Relaxed structures: SnSi3C2Ge2

The amount of P in SnSi3C2Ge2 was varied, by putting it in place of one C atom (next to 3 Si and 1 Sn) in cells of 32 and 16 atoms. In each cell the atoms and the lattice relaxed.

SnSi3C2Ge2 (Pm), relaxed in PBEsol (VASP):
{"group": "Pm", "cell": {"a": 5.092, "b": 3.569, "c": 7.246, "beta": 90.8}, "sites": [["C", "1a", 0.1989, 0, 0.2243], ["C", "1b", 0.767, 0.5, 0.0088], ["Ge", "1a", 0.2576, 0, 0.7606], ["Ge", "1b", 0.7622, 0.5, 0.5076], ["Si", "1a", 0.0449, 0, 0.4614], ["Si", "1a", 0.9612, 0, 0.0207], ["Si", "1b", 0.5532, 0.5, 0.7936], ["Sn", "1b", 0.455, 0.5, 0.2231]]}

SnSi3C2Ge2 (Pm), relaxed in LDA (CP2K):
{"group": "Pm", "cell": {"a": 5.037, "b": 3.533, "c": 7.17, "beta": 90.81}, "sites": [["C", "1a", 0.2008, 0, 0.2252], ["C", "1b", 0.7651, 0.5, 0.0087], ["Ge", "1a", 0.258, 0, 0.7608], ["Ge", "1b", 0.7619, 0.5, 0.5061], ["Si", "1a", 0.044, 0, 0.4621], ["Si", "1a", 0.962, 0, 0.021], ["Si", "1b", 0.5524, 0.5, 0.7922], ["Sn", "1b", 0.4558, 0.5, 0.2238]]}

P substituting for C (next to 3 Si and 1 Sn) in SnSi3C2Ge2 (Pm), 12.5% P, relaxed in PBEsol (VASP):
32
Lattice="-0.0777 5.0941 -7.3576 -0.0777 5.0941 7.3576 7.1894 5.0862 0" pbc="T T T"
Sn 1.527 7.428 -5.561
Si 5.652 7.918 -5.532
Si 0.068 4.998 -4.012
C 1.555 6.143 -3.76
Si 3.271 5.316 -3.709
Ge 3.65 3.943 -1.839
P 0.007 3.982 -1.839
Sn 1.445 7.328 -1.839
Si 5.426 7.739 -1.839
Ge 3.447 8.964 -1.839
Si 0.011 9.971 -0.062
Si 3.271 5.316 0.03
Si 3.204 10.362 0.018
C 1.485 11.178 0.003
Ge 5.334 11.536 0.019
C 1.555 6.143 0.081
Ge 5.442 6.391 0.055
Si 0.068 4.998 0.333
C -0.065 9.016 1.704
Ge 3.64 3.892 1.827
Sn 1.527 7.428 1.882
Si 5.652 7.918 1.853
Ge 3.563 8.986 1.852
C 0.013 3.922 1.975
Ge 5.364 11.486 3.624
Si 0.088 4.877 3.741
Si 3.282 5.268 3.661
C 1.563 6.084 3.675
Ge 5.412 6.442 3.659
C 0.002 3.907 5.518
Sn 1.679 7.276 5.518
Si 5.652 7.892 5.518

P substituting for C (next to 3 Si and 1 Sn) in SnSi3C2Ge2 (Pm), 12.5% P, relaxed in LDA (CP2K):
32
Lattice="-0.0767 5.044 -7.2725 -0.0767 5.044 7.2725 7.1189 5.0364 0" pbc="T T T"
Sn 1.519 7.36 -5.493
Si 5.588 7.838 -5.465
Si 0.071 4.957 -3.959
Si 3.244 5.257 -3.665
C 1.547 6.091 -3.713
P 0 3.928 -1.818
Ge 3.603 3.894 -1.818
Sn 1.44 7.273 -1.818
Si 5.358 7.655 -1.818
Ge 3.409 8.876 -1.818
Si 0.013 9.877 -0.058
Si 3.244 5.257 0.029
Si 3.18 10.258 0.019
C 1.478 11.076 0.004
Ge 5.285 11.425 0.021
C 1.547 6.091 0.077
Ge 5.387 6.327 0.054
Si 0.071 4.957 0.323
C -0.064 8.921 1.693
Ge 3.595 3.849 1.806
Si 5.588 7.838 1.829
Ge 3.518 8.893 1.83
C 0.012 3.877 1.943
Sn 1.519 7.36 1.856
Si 3.256 5.214 3.617
C 1.555 6.032 3.632
Ge 5.361 6.381 3.615
Ge 5.31 11.371 3.583
Si 0.09 4.833 3.694
C -0.001 3.861 5.454
Sn 1.661 7.209 5.454
Si 5.588 7.812 5.454

P substituting for C (next to 3 Si and 1 Sn) in SnSi3C2Ge2 (Pm), 25% P, relaxed in PBEsol (VASP):
16
Lattice="0.0941 -5.1109 3.7823 -0.0941 5.1109 3.7823 -7.2884 0.0307 -3.7823" pbc="T T T"
P -7.197 -1.066 -1.891
Si -3.919 0.192 0.025
C -5.615 1.056 0.055
Si -7.123 -0.078 0.273
Sn -5.688 -2.882 1.891
Si -1.709 -2.412 1.891
Ge -3.707 -1.218 1.891
C -7.195 -1.141 1.891
Sn -5.494 2.269 1.891
Si -1.531 2.828 1.891
Ge -3.592 3.995 1.891
Si -7.123 -0.078 3.509
C -5.615 1.056 3.727
Ge -1.68 -3.758 3.812
Si -3.919 0.192 3.757
Ge -1.774 1.353 3.752

P substituting for C (next to 3 Si and 1 Sn) in SnSi3C2Ge2 (Pm), 25% P, relaxed in r2SCAN (VASP):
16
Lattice="0.0959 -5.1385 3.7916 -0.0959 5.1385 3.7916 -7.3067 0.0332 -3.7916" pbc="T T T"
P -7.223 -1.087 -1.896
Si -3.924 0.189 0.026
C -5.622 1.053 0.058
Si -7.14 -0.071 0.268
Sn -5.7 -2.887 1.896
Si -1.718 -2.425 1.896
Ge -3.714 -1.223 1.896
C -7.227 -1.134 1.896
Sn -5.505 2.281 1.896
Si -1.54 2.85 1.896
Ge -3.609 4.015 1.896
Si -7.14 -0.071 3.524
C -5.622 1.053 3.733
Ge -1.682 -3.77 3.821
Si -3.924 0.189 3.766
Ge -1.778 1.369 3.762

P substituting for C (next to 3 Si and 1 Sn) in SnSi3C2Ge2 (Pm), 25% P, relaxed in LDA (CP2K):
16
Lattice="0.0913 -5.0655 3.7345 -0.0913 5.0655 3.7345 -7.219 0.0278 -3.7345" pbc="T T T"
P -7.132 -1.075 -1.867
Si -3.877 0.185 0.02
C -5.556 1.05 0.052
Si -7.054 -0.072 0.268
Sn -5.619 -2.837 1.867
Si -1.706 -2.396 1.867
Ge -3.674 -1.205 1.867
C -7.129 -1.136 1.867
Sn -5.443 2.25 1.867
Si -1.52 2.798 1.867
Ge -3.567 3.942 1.867
Si -7.054 -0.072 3.466
Si -3.877 0.185 3.714
C -5.556 1.05 3.682
Ge -1.758 1.339 3.708
Ge -1.666 -3.727 3.761
